Relaxed structures: NbRuNiAl

Hydrostatic pressure was applied to NbRuNiAl. The atoms and the lattice relaxed at each pressure.

NbRuNiAl (I-4m2), relaxed in LDA (GPAW):
{"group": "I-4m2", "cell": {"a": 3.964, "c": 6.857}, "sites": [["Al", "2b", 0, 0, 0.5], ["Nb", "2a", 0, 0, 0], ["Ni", "2c", 0, 0.5, 0.25], ["Ru", "2d", 0, 0.5, 0.75]]}

NbRuNiAl (I-4m2), relaxed in HSE03+SOC (our DFT code):
{"group": "I-4m2", "cell": {"a": 4.003, "c": 6.934}, "sites": [["Al", "2b", 0, 0, 0.5], ["Nb", "2a", 0, 0, 0], ["Ni", "2c", 0, 0.5, 0.25], ["Ru", "2d", 0, 0.5, 0.75]]}

NbRuNiAl (I-4m2), relaxed in HSE06 (our DFT code):
{"group": "I-4m2", "cell": {"a": 4.002, "c": 6.921}, "sites": [["Al", "2b", 0, 0, 0.5], ["Nb", "2a", 0, 0, 0], ["Ni", "2c", 0, 0.5, 0.25], ["Ru", "2d", 0, 0.5, 0.75]]}

NbRuNiAl (I-4m2), at 2 GPa, relaxed in r2SCAN (our DFT code):
{"group": "I-4m2", "cell": {"a": 4.006, "c": 6.914}, "sites": [["Al", "2b", 0, 0, 0.5], ["Nb", "2a", 0, 0, 0], ["Ni", "2c", 0, 0.5, 0.25], ["Ru", "2d", 0, 0.5, 0.75]]}

NbRuNiAl (I-4m2), at 2 GPa, relaxed in PBEsol (our DFT code):
{"group": "I-4m2", "cell": {"a": 3.973, "c": 6.935}, "sites": [["Al", "2b", 0, 0, 0.5], ["Nb", "2a", 0, 0, 0], ["Ni", "2c", 0, 0.5, 0.25], ["Ru", "2d", 0, 0.5, 0.75]]}

NbRuNiAl (I-4m2), at 2 GPa, relaxed in LDA (GPAW):
{"group": "I-4m2", "cell": {"a": 3.951, "c": 6.845}, "sites": [["Al", "2b", 0, 0, 0.5], ["Nb", "2a", 0, 0, 0], ["Ni", "2c", 0, 0.5, 0.25], ["Ru", "2d", 0, 0.5, 0.75]]}

NbRuNiAl (I-4m2), at 2 GPa, relaxed in HSE03+SOC (our DFT code):
{"group": "I-4m2", "cell": {"a": 3.99, "c": 6.918}, "sites": [["Al", "2b", 0, 0, 0.5], ["Nb", "2a", 0, 0, 0], ["Ni", "2c", 0, 0.5, 0.25], ["Ru", "2d", 0, 0.5, 0.75]]}

NbRuNiAl (I-4m2), at 2 GPa, relaxed in HSE06 (our DFT code):
{"group": "I-4m2", "cell": {"a": 3.989, "c": 6.904}, "sites": [["Al", "2b", 0, 0, 0.5], ["Nb", "2a", 0, 0, 0], ["Ni", "2c", 0, 0.5, 0.25], ["Ru", "2d", 0, 0.5, 0.75]]}

NbRuNiAl (I-4m2), at 4 GPa, relaxed in r2SCAN (our DFT code):
{"group": "I-4m2", "cell": {"a": 3.993, "c": 6.9}, "sites": [["Al", "2b", 0, 0, 0.5], ["Nb", "2a", 0, 0, 0], ["Ni", "2c", 0, 0.5, 0.25], ["Ru", "2d", 0, 0.5, 0.75]]}

NbRuNiAl (I-4m2), at 4 GPa, relaxed in PBEsol (our DFT code):
{"group": "I-4m2", "cell": {"a": 3.96, "c": 6.919}, "sites": [["Al", "2b", 0, 0, 0.5], ["Nb", "2a", 0, 0, 0], ["Ni", "2c", 0, 0.5, 0.25], ["Ru", "2d", 0, 0.5, 0.75]]}

NbRuNiAl (I-4m2), at 4 GPa, relaxed in LDA (GPAW):
{"group": "I-4m2", "cell": {"a": 3.938, "c": 6.833}, "sites": [["Al", "2b", 0, 0, 0.5], ["Nb", "2a", 0, 0, 0], ["Ni", "2c", 0, 0.5, 0.25], ["Ru", "2d", 0, 0.5, 0.75]]}

NbRuNiAl (I-4m2), at 4 GPa, relaxed in HSE03+SOC (our DFT code):
{"group": "I-4m2", "cell": {"a": 3.977, "c": 6.902}, "sites": [["Al", "2b", 0, 0, 0.5], ["Nb", "2a", 0, 0, 0], ["Ni", "2c", 0, 0.5, 0.25], ["Ru", "2d", 0, 0.5, 0.75]]}

NbRuNiAl (I-4m2), at 4 GPa, relaxed in HSE06 (our DFT code):
{"group": "I-4m2", "cell": {"a": 3.977, "c": 6.888}, "sites": [["Al", "2b", 0, 0, 0.5], ["Nb", "2a", 0, 0, 0], ["Ni", "2c", 0, 0.5, 0.25], ["Ru", "2d", 0, 0.5, 0.75]]}

NbRuNiAl (I-4m2), at 6 GPa, relaxed in r2SCAN (our DFT code):
{"group": "I-4m2", "cell": {"a": 3.98, "c": 6.886}, "sites": [["Al", "2b", 0, 0, 0.5], ["Nb", "2a", 0, 0, 0], ["Ni", "2c", 0, 0.5, 0.25], ["Ru", "2d", 0, 0.5, 0.75]]}

NbRuNiAl (I-4m2), at 6 GPa, relaxed in PBEsol (our DFT code):
{"group": "I-4m2", "cell": {"a": 3.948, "c": 6.905}, "sites": [["Al", "2b", 0, 0, 0.5], ["Nb", "2a", 0, 0, 0], ["Ni", "2c", 0, 0.5, 0.25], ["Ru", "2d", 0, 0.5, 0.75]]}

NbRuNiAl (I-4m2), at 6 GPa, relaxed in LDA (GPAW):
{"group": "I-4m2", "cell": {"a": 3.926, "c": 6.821}, "sites": [["Al", "2b", 0, 0, 0.5], ["Nb", "2a", 0, 0, 0], ["Ni", "2c", 0, 0.5, 0.25], ["Ru", "2d", 0, 0.5, 0.75]]}

NbRuNiAl (I-4m2), at 6 GPa, relaxed in HSE03+SOC (our DFT code):
{"group": "I-4m2", "cell": {"a": 3.965, "c": 6.887}, "sites": [["Al", "2b", 0, 0, 0.5], ["Nb", "2a", 0, 0, 0], ["Ni", "2c", 0, 0.5, 0.25], ["Ru", "2d", 0, 0.5, 0.75]]}

NbRuNiAl (I-4m2), at 6 GPa, relaxed in HSE06 (our DFT code):
{"group": "I-4m2", "cell": {"a": 3.965, "c": 6.873}, "sites": [["Al", "2b", 0, 0, 0.5], ["Nb", "2a", 0, 0, 0], ["Ni", "2c", 0, 0.5, 0.25], ["Ru", "2d", 0, 0.5, 0.75]]}

NbRuNiAl (I-4m2), at 8 GPa, relaxed in r2SCAN (our DFT code):
{"group": "I-4m2", "cell": {"a": 3.967, "c": 6.873}, "sites": [["Al", "2b", 0, 0, 0.5], ["Nb", "2a", 0, 0, 0], ["Ni", "2c", 0, 0.5, 0.25], ["Ru", "2d", 0, 0.5, 0.75]]}

NbRuNiAl (I-4m2), at 8 GPa, relaxed in PBEsol (our DFT code):
{"group": "I-4m2", "cell": {"a": 3.936, "c": 6.891}, "sites": [["Al", "2b", 0, 0, 0.5], ["Nb", "2a", 0, 0, 0], ["Ni", "2c", 0, 0.5, 0.25], ["Ru", "2d", 0, 0.5, 0.75]]}

NbRuNiAl (I-4m2), at 8 GPa, relaxed in LDA (GPAW):
{"group": "I-4m2", "cell": {"a": 3.914, "c": 6.809}, "sites": [["Al", "2b", 0, 0, 0.5], ["Nb", "2a", 0, 0, 0], ["Ni", "2c", 0, 0.5, 0.25], ["Ru", "2d", 0, 0.5, 0.75]]}

NbRuNiAl (I-4m2), at 8 GPa, relaxed in HSE03+SOC (our DFT code):
{"group": "I-4m2", "cell": {"a": 3.953, "c": 6.872}, "sites": [["Al", "2b", 0, 0, 0.5], ["Nb", "2a", 0, 0, 0], ["Ni", "2c", 0, 0.5, 0.25], ["Ru", "2d", 0, 0.5, 0.75]]}

NbRuNiAl (I-4m2), at 8 GPa, relaxed in HSE06 (our DFT code):
{"group": "I-4m2", "cell": {"a": 3.954, "c": 6.854}, "sites": [["Al", "2b", 0, 0, 0.5], ["Nb", "2a", 0, 0, 0], ["Ni", "2c", 0, 0.5, 0.25], ["Ru", "2d", 0, 0.5, 0.75]]}
